IrCo2Ru (Pmmm)

This crystal was built from IrCo2Cu (Pmmm; itself made from CoPt by substitution) by replacing Cu by Ru.

Method
PBE: plane-wave DFT (VASP), gave the structure
PET-OMat-S: machine-learned potential, relaxed for itself

Computing times, on virtual CPUs of a shared server
Method | k-points | One run
PBE (VASP) | 15×11×8 | 2.9 min on 2 CPUs
PET-OMat-S | n/a | under 1 s on 1 CPU
One run is the wall time to compute the 4-atom cell from scratch, at fixed geometry with those k-points, plus any analysis of its bands, orbitals and charges, which differs between methods.

The density of states is a broadened average over interpolated bands, and can be 20% or more from the value at the Fermi level itself. The Fermi velocity is from interpolated bands, which at times puts it 10 to 20% too low. Bulk IrCo2Ru was computed with parallel spins. At its relaxed geometry under PBE, the lower of two antiparallel starts ends about 20 meV per magnetic atom higher, and no other order was tried.

Structure
The crystal is orthorhombic (Pmmm). Its primitive cell in POSCAR format:
IrCo2Ru
1.0
2.6261 0 0
0 3.6002 0
0 0 5.2557
Co Ru Ir
2 1 1
Direct
0 0 0.7473
0 0 0.2527
0.5 0.5 0.5
0.5 0.5 0

Properties
Property | PBE | PET-OMat-S
Formation energy (eV/atom) | 0.095 | 0.101
Spin moment per atom (μB) | 0.49 | n/a
Volume per atom (Å³) | 12.42 | 12.39
Bulk modulus (GPa) | n/a | 221
Density of states at E_F (states/eV per atom) | 1.28 | n/a
Mean Fermi velocity (10⁵ m/s) | 3.5 | n/a

It has no band gap in PBE, and the states at the Fermi level are mainly Co d, Ru d and Ir d.

Stability
At 0 K, PET-OMat-S finds no imaginary vibration in a supercell of 64 atoms. In PBE it is unstable against its elements.